Tetragonal V4TiNbGa4 from first principles

This crystal was modelled from Ta2NbGa2 (P4/mbm) by replacing Ta by V, then replacing 50% of the Nb by Ti in an ordered pattern.

The geometry is from r2SCAN (our DFT code, 500 eV cutoff) under symmetry constraints. Values from the hybrid HSE06 (our DFT code), the machine-learned potential PET-MAD-S 1.6 and the hybrid HSE12s (our DFT code) follow a separate relaxation.

Computing times, on virtual CPUs of a shared AMD EPYC server
Method | k-points | One run
r2SCAN (our DFT code) | 5×5×11 | 56 s on 1 CPU
r2SCAN (VASP) | 5×5×11 | not given
rSCAN (VASP) | 5×5×11 | not given
MVS (VASP) | 5×5×11 | not given
HSE12s (our DFT code) | 5×5×10 | 66 s on 6 CPUs
HSE06 (our DFT code) | 5×5×10 | 62 s on 6 CPUs
PET-MAD-S 1.6 | n/a | under 1 s on 1 CPU
One run is the wall time to compute the 10-atom cell from scratch, at fixed geometry with those k-points, plus any analysis of its bands, orbitals and charges, which differs between methods.

HSE06 tends to make a metal's bands too wide and its moments too large, so a GGA is often nearer to measurement. HSE12s tends to make a metal's bands too wide and its moments too large, so a GGA is often nearer to measurement. HSE12s is a refit of the screened hybrid HSE06, with more exact exchange of half the range. The density of states is a broadened average over interpolated bands, and can be 20% or more from the value at the Fermi level itself.

Method | Formation energy (eV/atom) | Volume per atom (Å³) | Bulk modulus (GPa) | Density of states within 0.4 eV of E_F (states/eV per atom)
r2SCAN | −0.260 | 14.78 | n/a | 0.68
HSE06 | −0.257 | 14.66 | n/a | 0.50
PET-MAD-S 1.6 | −0.282 | 14.74 | 151 | n/a
HSE12s | n/a | 14.62 | n/a | 0.55

It has no band gap in r2SCAN, and the states at the Fermi level are mainly V d. It has none in HSE12s or HSE06 either.

At 0 K, PBEsol in our DFT code finds no imaginary vibration at the zone centre, though PET-MAD-S 1.6 finds a vibration that is very soft or unstable.

data_V4TiNbGa4
_symmetry_space_group_name_H-M 'P4/m'
_symmetry_Int_Tables_number 83
_cell_length_a 6.751
_cell_length_b 6.751
_cell_length_c 3.244
_cell_angle_alpha 90
_cell_angle_beta 90
_cell_angle_gamma 90
loop_
_atom_site_label
_atom_site_fract_x
_atom_site_fract_y
_atom_site_fract_z
Ga1 0.123 0.3684 0.5
Ti1 0 0 0.5
Nb1 0.5 0.5 0.5
V1 0.3314 0.1789 0